Relaxed structures: Rb2PtSi2

In Rb2PtSi2, every Rb atom was replaced by Na or K. Each began in the structure of Rb2PtSi2, and the atoms and the lattice relaxed within its symmetry.

Rb2PtSi2 (P-3m1), unstable to distortion according to a learned potential, relaxed in r2SCAN (VASP):
{"group": "P-3m1", "cell": {"a": 5.958, "c": 6.618}, "sites": [["Pt", "1a", 0, 0, 0], ["Rb", "2d", "1/3", "2/3", 0.2151], ["Si", "2c", 0, 0, 0.3419]]}

Rb2PtSi2 (P-3m1), unstable to distortion according to a learned potential, relaxed in PBE (Quantum ESPRESSO):
{"group": "P-3m1", "cell": {"a": 6.012, "c": 6.661}, "sites": [["Pt", "1a", 0, 0, 0], ["Rb", "2d", "1/3", "2/3", 0.2258], ["Si", "2c", 0, 0, 0.3416]]}

Rb2PtSi2 (P-3m1), unstable to distortion according to a learned potential, relaxed in WC (GPAW):
{"group": "P-3m1", "cell": {"a": 5.896, "c": 6.631}, "sites": [["Pt", "1a", 0, 0, 0], ["Rb", "2d", "1/3", "2/3", 0.2194], ["Si", "2c", 0, 0, 0.3414]]}

Na2PtSi2 (P-3m1), unstable to distortion according to a learned potential, relaxed in PBE (Quantum ESPRESSO):
{"group": "P-3m1", "cell": {"a": 5.078, "c": 6.625}, "sites": [["Na", "2d", "1/3", "2/3", 0.1766], ["Pt", "1a", 0, 0, 0], ["Si", "2c", 0, 0, 0.3387]]}

Na2PtSi2 (P-3m1), unstable to distortion according to a learned potential, relaxed in WC (GPAW):
{"group": "P-3m1", "cell": {"a": 5.018, "c": 6.603}, "sites": [["Na", "2d", "1/3", "2/3", 0.1725], ["Pt", "1a", 0, 0, 0], ["Si", "2c", 0, 0, 0.3385]]}

K2PtSi2 (P-3m1), relaxed in PBE (Quantum ESPRESSO):
{"group": "P-3m1", "cell": {"a": 5.74, "c": 6.647}, "sites": [["K", "2d", "1/3", "2/3", 0.2214], ["Pt", "1a", 0, 0, 0], ["Si", "2c", 0, 0, 0.3415]]}

K2PtSi2 (P-3m1), relaxed in WC (GPAW):
{"group": "P-3m1", "cell": {"a": 5.657, "c": 6.62}, "sites": [["K", "2d", "1/3", "2/3", 0.2134], ["Pt", "1a", 0, 0, 0], ["Si", "2c", 0, 0, 0.3407]]}

K2PtSi2 (P-3m1), held on the lattice of Rb2PtSi2, relaxed in r2SCAN (VASP):
{"group": "P-3m1", "cell": {"a": 5.957, "c": 6.618}, "sites": [["K", "2d", "1/3", "2/3", 0.223], ["Pt", "1a", 0, 0, 0], ["Si", "2c", 0, 0, 0.3414]]}

K2PtSi2 (P-3m1), held on the lattice of Rb2PtSi2, relaxed in PBE (Quantum ESPRESSO):
{"group": "P-3m1", "cell": {"a": 6.012, "c": 6.661}, "sites": [["K", "2d", "1/3", "2/3", 0.2301], ["Pt", "1a", 0, 0, 0], ["Si", "2c", 0, 0, 0.3411]]}

K2PtSi2 (P-3m1), held on the lattice of Rb2PtSi2, relaxed in WC (GPAW):
{"group": "P-3m1", "cell": {"a": 5.895, "c": 6.631}, "sites": [["K", "2d", "1/3", "2/3", 0.2237], ["Pt", "1a", 0, 0, 0], ["Si", "2c", 0, 0, 0.3408]]}
